Trigonal Sc2LaAlO6 from first principles

This crystal was built from Sc2InAlO6 (R3; itself made from In2O3 by substitution) by replacing In by La.

How was it computed?
VASP relaxed the cell in PBE, with PBE PAW potentials (O, Al, Sc_sv, La), a 520 eV cutoff, Gaussian smearing of 0.02 eV. That geometry also served for the hybrid PBE0 (VASP). A copy was also relaxed with the machine-learned potential MACE-MPA-0.

Computing times, on virtual CPUs of a shared server
Method | k-points | One run
PBE (VASP) | 6×6×6 | 2.9 min on 1 CPU
PBE0 (VASP) | 3×3×3 | 3.7 min on 6 CPUs
MACE-MPA-0 | n/a | under 1 s on 1 CPU
One run is the wall time to compute the 10-atom cell from scratch, at fixed geometry with those k-points, plus any analysis of its bands, orbitals and charges, which differs between methods.

The PBE0 k-mesh misses a band edge, which was reached by a step of 0.08 eV along the PBE bands.

Where are the atoms?
The crystal is trigonal, R3 (No. 146, hexagonal axes), with a = 5.425 Å, c = 14.447 Å. Its sites are O 9b (0.2380, 0.3002, 0.2517), 9b (0.0076, 0.3438, 0.0725); Al 3a (0, 0, 0.3450); Sc 3a (0, 0, 0.1388), 3a (0, 0, 0.6564); La 3a (0, 0, 0.8872). La has 3 O at 2.29 Å; Sc has 6 O at 2.06 to 2.21 Å; Al has 6 O at 1.97 to 2.01 Å.

What does the calculation predict?
Property | Method and value
Band gap (eV) | PBE gives 4.19, PBE0 gives 6.57
Formation energy (eV/atom) | PBE gives −3.281, MACE-MPA-0 gives −3.422
Volume per atom (Å³) | PBE gives 12.28, MACE-MPA-0 gives 12.24
Bulk modulus (GPa) | MACE-MPA-0 gives 148
Harmonic-mean electron mass (m_e) | PBE gives 1.380
Harmonic-mean hole mass (m_e) | PBE gives 2.25

In PBE the gap is indirect; the valence edge is mainly O p.

What is known of its stability?
At 0 K, MACE-MPA-0 finds a vibration that is very soft or unstable.